Trigonal Ag8CuSn3 from first principles

This crystal was derived from Ag8CuIn3 (P3m1; itself made from Ag by substitution) by replacing In by Sn.

Method
r2SCAN: meta-GGA DFT (our DFT code), gave the structure
HSE06: hybrid DFT (our DFT code), relaxed for itself
PBEsol: plane-wave DFT (our DFT code), relaxed for itself

Computing times, on virtual CPUs of a shared AMD EPYC server
Method | k-points | One run
r2SCAN (our DFT code) | 11×11×1 | 76 s on 1 CPU
r2SCAN (VASP) | 11×11×1 | not given
PBEsol (our DFT code) | 11×11×1 | 42 s on 1 CPU
r2SCAN+SOC (our DFT code) | 11×11×1 | 1.7 min on 2 CPUs
HISS (our DFT code) | 10×10×1 | 88 s on 6 CPUs
HSE06 (our DFT code) | 10×10×1 | 1.8 min on 6 CPUs
One run is the wall time to compute the 12-atom cell from scratch, at fixed geometry with those k-points, plus any analysis of its bands, orbitals and charges, which differs between methods.

A machine-learned potential finds that this structure, once disturbed, distorts and gains at least 20 meV per atom. HSE06 tends to make a metal's bands too wide and its moments too large, so a GGA is often nearer to measurement. The density of states is a broadened average over interpolated bands, and can be 20% or more from the value at the Fermi level itself.

Structure
data_Ag8CuSn3
_symmetry_space_group_name_H-M 'P3m1'
_symmetry_Int_Tables_number 156
_cell_length_a 3.058
_cell_length_b 3.058
_cell_length_c 28.848
_cell_angle_alpha 90
_cell_angle_beta 90
_cell_angle_gamma 120
loop_
_atom_site_label
_atom_site_fract_x
_atom_site_fract_y
_atom_site_fract_z
Cu1 0 0 0.3495
Ag1 0 0 0.9851
Ag2 0.6667 0.3333 0.281
Ag3 0 0 0.4965
Ag4 0.3333 0.6667 0.4178
Ag5 0.6667 0.3333 0.5752
Ag6 0 0 0.6535
Ag7 0 0 0.8274
Ag8 0.6667 0.3333 0.906
Sn1 0 0 0.195
Sn2 0.3333 0.6667 0.0721
Sn3 0.3333 0.6667 0.7407

Stability
At 0 K, PBEsol finds a vibration that is very soft or unstable. In r2SCAN it is unstable against its elements.

Properties
Formation energy (eV/atom): r2SCAN gives 0.170, HSE06 gives 0.109, PBEsol gives 0.115
Volume per atom (Å³): r2SCAN gives 19.46, HSE06 gives 19.76, PBEsol gives 18.63
Density of states within 0.4 eV of E_F (states/eV per atom): r2SCAN gives 0.35, HSE06 gives 0.24, PBEsol gives 0.36
Highest phonon at Γ (cm⁻¹): PBEsol gives 210

It has no band gap in r2SCAN. It has none in HISS or HSE06 either. With 15×15×2 k-points in place of 11×11×1, r2SCAN gives a density of states within 0.4 eV of E_F of 0.31 states/eV per atom.